Crystal record: TiAsH (F-43m)

TiAsH was derived from ZrNH (F-43m) by replacing Zr by Ti, then replacing N by As.

How was it computed?
The geometry is from r2SCAN (our DFT code, 500 eV cutoff) under symmetry constraints. Single-point runs followed with RPA@r2SCAN (VASP). Values from PBEsol (VASP) follow a separate relaxation.

Computing times, on virtual CPUs of a shared AMD EPYC server
Method | k-points | One run
r2SCAN (our DFT code) | 14×14×14 | 28 s on 1 CPU
r2SCAN (VASP) | 14×14×14 | not given
PBEsol (VASP) | 14×14×14 | not given
MS2 (VASP) | 14×14×14 | not given
TM (VASP) | 14×14×14 | not given
HSE06 (our DFT code) | 13×13×13 | 32 s on 8 CPUs
HSE12 (our DFT code) | 13×13×13 | 34 s on 8 CPUs
RPA@r2SCAN (VASP) | n/a | not given
PBEsol+DMFT (w2dynamics) | 18×18×18 | not given
One run is the wall time to compute the 3-atom cell from scratch, at fixed geometry with those k-points, plus any analysis of its bands, orbitals and charges, which differs between methods. The RPA's time for a cell covers about twenty starts of its program, on the primitive cell and several k-meshes, which count as one run. DMFT's k-points and times are for primitive cells, which can have fewer atoms, and one run covers its bands and all the iterations of its loop.

A machine-learned potential finds that this structure, once disturbed, distorts and gains at least 410 meV per atom. The RPA's numerical error is about 5 meV per atom in a crystal with a clear gap and 15 in one without, or at times three times that, so it doesn't resolve smaller differences. The Fermi velocity is from interpolated bands, which at times puts it 10 to 20% too low. The density of states is a broadened average over interpolated bands, and can be 20% or more from the value at the Fermi level itself.

Where are the atoms?
data_TiAsH
_symmetry_space_group_name_H-M 'F-43m'
_symmetry_Int_Tables_number 216
_cell_length_a 5.725
_cell_length_b 5.725
_cell_length_c 5.725
_cell_angle_alpha 90
_cell_angle_beta 90
_cell_angle_gamma 90
loop_
_atom_site_label
_atom_site_fract_x
_atom_site_fract_y
_atom_site_fract_z
H1 0.25 0.25 0.75
As1 0.25 0.25 0.25
Ti1 0 0 0

What does the calculation predict?
Property | r2SCAN | PBEsol | RPA@r2SCAN
Formation energy (eV/atom) | −0.070 | −0.007 | 0.096
Volume per atom (Å³) | 15.64 | 15.20 | n/a
Density of states at E_F (states/eV per atom) | 0.70 | 0.70 | n/a
Highest phonon at Γ (cm⁻¹) | 322 | 318 | n/a
Mean Fermi velocity (10⁵ m/s) | 2.2 | 2.4 | n/a

It has no band gap in r2SCAN, and the states at the Fermi level are mainly Ti d. Dynamical mean-field theory (PBEsol+DMFT in w2dynamics; U = 3.7 eV and J = 0.57 eV on Ti d; a static U of 2 eV on As p) describes the paramagnet at 600 K. Such results depend on U and J, and some true Mott insulators stay metals. The paramagnet is a Fermi liquid. It has a mass enhancement of 1.2 and no large unscreened d moment.

What is known of its stability?
At 0 K, r2SCAN finds it unstable, with imaginary vibration at the zone centre (down to 501i cm⁻¹).